Monoclinic RbNaCdO2 from first principles

RbNaCdO2 was modelled from CsLiCdO2 (P-1) by replacing Li by Na, then replacing Cs by Rb.

Method
We optimised the atoms and lattice with plane-wave r2SCAN in our DFT code, keeping the symmetry. We then ran the hybrid HSE06 (VASP) on the result. For comparison we relaxed it with PBEsol (our DFT code) and r2SCAN+D3(BJ) (our DFT code).

Computing times, on virtual CPUs of a shared AMD EPYC server
Method | k-points | One run
r2SCAN (our DFT code) | 7×7×3 | 62 s on 1 CPU
PBEsol (our DFT code) | 7×7×3 | 59 s on 1 CPU
r2SCAN+D3(BJ) (our DFT code) | 7×7×3 | 38 s on 1 CPU
HSE06 (VASP) | 4×4×2 | not given
One run is the wall time to compute the 10-atom cell from scratch, at fixed geometry with those k-points, plus any analysis of its bands, orbitals and charges, which differs between methods.

Structure
The crystal is monoclinic (C2/m). Its primitive cell in POSCAR format:
RbNaCdO2
1.0
3.8616 0.0009 -0.0147
1.929 6.0617 -0.1228
0.0294 1.6436 7.8345
Na O Cd Rb
2 4 2 2
Direct
0.1825 0.1349 0.5531
0.8175 0.8651 0.4469
0.1163 0.2673 0.8018
0.8837 0.7327 0.1982
0.3737 0.7525 0.5694
0.6263 0.2475 0.4306
0.4521 0.5958 0.3078
0.5479 0.4042 0.6922
0.1591 0.1817 0.147
0.8409 0.8183 0.853

Na has 4 O at 2.21 to 2.30 Å; Cd has 4 O at 2.16 to 2.46 Å.

Stability
At 0 K, r2SCAN finds no imaginary vibration at the zone centre.

Properties
Property | r2SCAN | HSE06 | PBEsol | r2SCAN+D3(BJ)
Band gap (eV) | 1.46 | 2.35 | 1.03 | 1.51
Formation energy (eV/atom) | −1.284 | n/a | −1.149 | −1.321
Volume per atom (Å³) | 18.41 | n/a | 18.27 | 18.06
Mean static permittivity | 12.0 | n/a | n/a | 10.9
Bulk modulus (GPa) | n/a | n/a | 43 | n/a
Harmonic-mean electron mass (m_e) | 0.313 | n/a | 0.274 | 0.317
Long-wavelength refractive index | 1.89 | n/a | n/a | 1.88
Shear modulus (GPa) | n/a | n/a | 10 | n/a

In r2SCAN the gap is direct; the valence edge is mainly O p.